Relaxed structures: PdCu6

In PdCu6, one Cu atom in 24 (site 3 of 3) was replaced by Zn, Ag or Pt. All runs used one cell of 28 atoms, in which the atoms and the lattice relaxed.

PdCu6 (R-3m), relaxed in r2SCAN:
{"group": "R-3m", "cell": {"a": 4.076, "c": 17.573}, "sites": [["Cu", "6c", 0, 0, 0.1449], ["Cu", "6c", 0, 0, 0.2817], ["Cu", "6c", 0, 0, 0.4284], ["Pd", "3a", 0, 0, 0]]}

PdCu6 (R-3m), relaxed in PBEsol:
{"group": "R-3m", "cell": {"a": 4.059, "c": 17.49}, "sites": [["Cu", "6c", 0, 0, 0.1448], ["Cu", "6c", 0, 0, 0.2818], ["Cu", "6c", 0, 0, 0.4282], ["Pd", "3a", 0, 0, 0]]}

PdCu6 (R-3m), relaxed in HSE06:
{"group": "R-3m", "cell": {"a": 4.128, "c": 17.812}, "sites": [["Cu", "6c", 0, 0, 0.1445], ["Cu", "6c", 0, 0, 0.282], ["Cu", "6c", 0, 0, 0.4278], ["Pd", "3a", 0, 0, 0]]}

Zn substituting for Cu (site 3 of 3) in PdCu6 (R-3m), 1 in 24, relaxed in r2SCAN:
{"group": "R3m", "cell": {"a": 8.167, "c": 17.609}, "sites": [["Cu", "3a", 0, 0, 0.0664], ["Cu", "3a", 0, 0, 0.2107], ["Cu", "3a", 0, 0, 0.348], ["Cu", "3a", 0, 0, 0.6372], ["Cu", "3a", 0, 0, 0.7727], ["Cu", "9b", 0.0056, 0.5028, 0.6484], ["Cu", "9b", 0.0078, 0.5039, 0.0735], ["Cu", "9b", 0.0082, 0.5041, 0.3578], ["Cu", "9b", 0.0086, 0.5043, 0.9307], ["Cu", "9b", 0.0086, 0.5043, 0.7852], ["Cu", "9b", 0.0113, 0.5057, 0.2208], ["Pd", "3a", 0, 0, 0.4929], ["Pd", "9b", 0.0102, 0.5051, 0.5026], ["Zn", "3a", 0, 0, 0.9219]]}

Zn substituting for Cu (site 3 of 3) in PdCu6 (R-3m), 1 in 24, relaxed in PBEsol:
{"group": "R3m", "cell": {"a": 8.133, "c": 17.535}, "sites": [["Cu", "3a", 0, 0, 0.0651], ["Cu", "3a", 0, 0, 0.209], ["Cu", "3a", 0, 0, 0.3466], ["Cu", "3a", 0, 0, 0.6357], ["Cu", "3a", 0, 0, 0.7715], ["Cu", "9b", 0.0067, 0.5034, 0.6481], ["Cu", "9b", 0.0087, 0.5043, 0.0735], ["Cu", "9b", 0.0093, 0.5047, 0.3576], ["Cu", "9b", 0.0095, 0.5048, 0.7851], ["Cu", "9b", 0.0097, 0.5049, 0.9303], ["Cu", "9b", 0.0123, 0.5061, 0.2204], ["Pd", "3a", 0, 0, 0.4915], ["Pd", "9b", 0.0111, 0.5055, 0.5023], ["Zn", "3a", 0, 0, 0.9205]]}

Zn substituting for Cu (site 3 of 3) in PdCu6 (R-3m), 1 in 24, relaxed in HSE06:
{"group": "R3m", "cell": {"a": 8.275, "c": 17.819}, "sites": [["Cu", "3a", 0, 0, 0.0657], ["Cu", "3a", 0, 0, 0.2094], ["Cu", "3a", 0, 0, 0.3475], ["Cu", "3a", 0, 0, 0.636], ["Cu", "3a", 0, 0, 0.7721], ["Cu", "9b", 0.0064, 0.5032, 0.6477], ["Cu", "9b", 0.0084, 0.5042, 0.0737], ["Cu", "9b", 0.0087, 0.5043, 0.3578], ["Cu", "9b", 0.009, 0.5045, 0.7853], ["Cu", "9b", 0.0093, 0.5046, 0.9299], ["Cu", "9b", 0.0119, 0.506, 0.2199], ["Pd", "3a", 0, 0, 0.4921], ["Pd", "9b", 0.0109, 0.5055, 0.5023], ["Zn", "3a", 0, 0, 0.9197]]}

Ag substituting for Cu (site 3 of 3) in PdCu6 (R-3m), 1 in 24, relaxed in r2SCAN:
{"group": "R3m", "cell": {"a": 8.2, "c": 17.651}, "sites": [["Ag", "3a", 0, 0, 0.9312], ["Cu", "3a", 0, 0, 0.079], ["Cu", "3a", 0, 0, 0.2217], ["Cu", "3a", 0, 0, 0.3578], ["Cu", "3a", 0, 0, 0.6439], ["Cu", "3a", 0, 0, 0.7793], ["Cu", "9b", 0.0069, 0.5034, 0.2159], ["Cu", "9b", 0.1669, 0.3337, 0.6878], ["Cu", "9b", 0.1672, 0.3344, 0.404], ["Cu", "9b", 0.1675, 0.335, 0.1151], ["Cu", "9b", 0.1676, 0.3352, 0.2611], ["Cu", "9b", 0.1729, 0.3459, 0.979], ["Pd", "3a", 0, 0, 0.4995], ["Pd", "9b", 0.1676, 0.3352, 0.8329]]}

Ag substituting for Cu (site 3 of 3) in PdCu6 (R-3m), 1 in 24, relaxed in PBEsol:
{"group": "R3m", "cell": {"a": 8.166, "c": 17.564}, "sites": [["Ag", "3a", 0, 0, 0.9314], ["Cu", "3a", 0, 0, 0.0795], ["Cu", "3a", 0, 0, 0.2222], ["Cu", "3a", 0, 0, 0.3585], ["Cu", "3a", 0, 0, 0.6445], ["Cu", "3a", 0, 0, 0.7801], ["Cu", "9b", 0.0059, 0.5029, 0.2156], ["Cu", "9b", 0.1674, 0.3347, 0.6877], ["Cu", "9b", 0.1675, 0.3351, 0.404], ["Cu", "9b", 0.1678, 0.3356, 0.115], ["Cu", "9b", 0.1679, 0.3358, 0.2607], ["Cu", "9b", 0.1731, 0.3461, 0.9787], ["Pd", "3a", 0, 0, 0.5002], ["Pd", "9b", 0.1679, 0.3357, 0.8328]]}

Ag substituting for Cu (site 3 of 3) in PdCu6 (R-3m), 1 in 24, relaxed in HSE06:
{"group": "R3m", "cell": {"a": 8.305, "c": 17.884}, "sites": [["Ag", "3a", 0, 0, 0.9316], ["Cu", "3a", 0, 0, 0.0802], ["Cu", "3a", 0, 0, 0.2226], ["Cu", "3a", 0, 0, 0.3595], ["Cu", "3a", 0, 0, 0.6449], ["Cu", "3a", 0, 0, 0.7811], ["Cu", "9b", 0.005, 0.5025, 0.2152], ["Cu", "9b", 0.1677, 0.3354, 0.6879], ["Cu", "9b", 0.1679, 0.3358, 0.4042], ["Cu", "9b", 0.1681, 0.3363, 0.115], ["Cu", "9b", 0.1683, 0.3365, 0.26], ["Cu", "9b", 0.1734, 0.3468, 0.9781], ["Pd", "3a", 0, 0, 0.5008], ["Pd", "9b", 0.1683, 0.3367, 0.8327]]}

Pt substituting for Cu (site 3 of 3) in PdCu6 (R-3m), 1 in 24, relaxed in r2SCAN:
{"group": "R3m", "cell": {"a": 8.181, "c": 17.65}, "sites": [["Cu", "3a", 0, 0, 0.0805], ["Cu", "3a", 0, 0, 0.2247], ["Cu", "3a", 0, 0, 0.3612], ["Cu", "3a", 0, 0, 0.6491], ["Cu", "3a", 0, 0, 0.7849], ["Cu", "9b", 0.0007, 0.5003, 0.2147], ["Cu", "9b", 0.1696, 0.3392, 0.1138], ["Cu", "9b", 0.1696, 0.3393, 0.2602], ["Cu", "9b", 0.1696, 0.3393, 0.4028], ["Cu", "9b", 0.17, 0.3399, 0.6862], ["Cu", "9b", 0.1738, 0.3475, 0.9775], ["Pd", "3a", 0, 0, 0.5038], ["Pd", "9b", 0.1698, 0.3397, 0.832], ["Pt", "3a", 0, 0, 0.9342]]}

Pt substituting for Cu (site 3 of 3) in PdCu6 (R-3m), 1 in 24, relaxed in PBEsol:
{"group": "R3m", "cell": {"a": 8.148, "c": 17.562}, "sites": [["Cu", "3a", 0, 0, 0.0808], ["Cu", "3a", 0, 0, 0.2248], ["Cu", "3a", 0, 0, 0.3615], ["Cu", "3a", 0, 0, 0.6492], ["Cu", "3a", 0, 0, 0.7851], ["Cu", "9b", 0.0006, 0.5003, 0.2145], ["Cu", "9b", 0.1696, 0.3393, 0.1139], ["Cu", "9b", 0.1697, 0.3394, 0.2598], ["Cu", "9b", 0.1698, 0.3396, 0.4029], ["Cu", "9b", 0.1703, 0.3406, 0.6862], ["Cu", "9b", 0.1739, 0.3477, 0.9774], ["Pd", "3a", 0, 0, 0.504], ["Pd", "9b", 0.1697, 0.3394, 0.832], ["Pt", "3a", 0, 0, 0.9341]]}

Pt substituting for Cu (site 3 of 3) in PdCu6 (R-3m), 1 in 24, relaxed in HSE06:
{"group": "R3m", "cell": {"a": 8.279, "c": 17.873}, "sites": [["Cu", "3a", 0, 0, 0.0816], ["Cu", "3a", 0, 0, 0.2258], ["Cu", "3a", 0, 0, 0.363], ["Cu", "3a", 0, 0, 0.6511], ["Cu", "3a", 0, 0, 0.788], ["Cu", "9b", 0.1679, 0.3359, 0.5472], ["Cu", "9b", 0.1705, 0.341, 0.1136], ["Cu", "9b", 0.1706, 0.3412, 0.2591], ["Cu", "9b", 0.171, 0.3421, 0.4029], ["Cu", "9b", 0.1715, 0.3431, 0.6858], ["Cu", "9b", 0.174, 0.348, 0.9764], ["Pd", "3a", 0, 0, 0.5056], ["Pd", "9b", 0.171, 0.342, 0.8315], ["Pt", "3a", 0, 0, 0.9355]]}
